Crystal record: Ti3Nb5C4 (P3m1)

Ti3Nb5C4 was derived from Ti3Ta5C4 (P3m1; itself made from Ti3C2Si by substitution) by replacing Ta by Nb.

We optimised the atoms and lattice with plane-wave PBE in VASP, keeping the symmetry. For comparison we relaxed it with the machine-learned potential PET-OMat-S.

Computing times, on virtual CPUs of a shared server
Method | k-points | One run
PBE (VASP) | 12×12×2 | 2.8 min on 2 CPUs
PET-OMat-S | n/a | under 1 s on 1 CPU
One run is the wall time to compute the 12-atom cell from scratch, at fixed geometry with those k-points, plus any analysis of its bands, orbitals and charges, which differs between methods.

A machine-learned potential finds that this structure, once disturbed, distorts and gains at least 8 meV per atom. The density of states is a broadened average over interpolated bands, and can be 20% or more from the value at the Fermi level itself. The formation energy's elemental references include diamond-cubic C.

Trigonal, P3m1 (No. 156), with a = 3.079 Å, c = 19.859 Å
C 1c (2/3, 1/3, 0.4288), 1a (0, 0, 0.9383), 1c (2/3, 1/3, 0.0678), 1a (0, 0, 0.5654)
Ti 1a (0, 0, 0.3723), 1a (0, 0, 0.1237), 1b (1/3, 2/3, 0.0026)
Nb 1b (1/3, 2/3, 0.7520), 1b (1/3, 2/3, 0.2484), 1c (2/3, 1/3, 0.8773), 1c (2/3, 1/3, 0.6259), 1b (1/3, 2/3, 0.4975)

Property | PBE | PET-OMat-S
Formation energy (eV/atom) | −0.520 | −0.490
Volume per atom (Å³) | 13.59 | 13.67
Density of states within 0.4 eV of E_F (states/eV per atom) | 0.68 | n/a

It has no band gap in PBE, and the states at the Fermi level are mainly Nb d and Ti d.

At 0 K, PET-OMat-S finds a vibration that is very soft or unstable.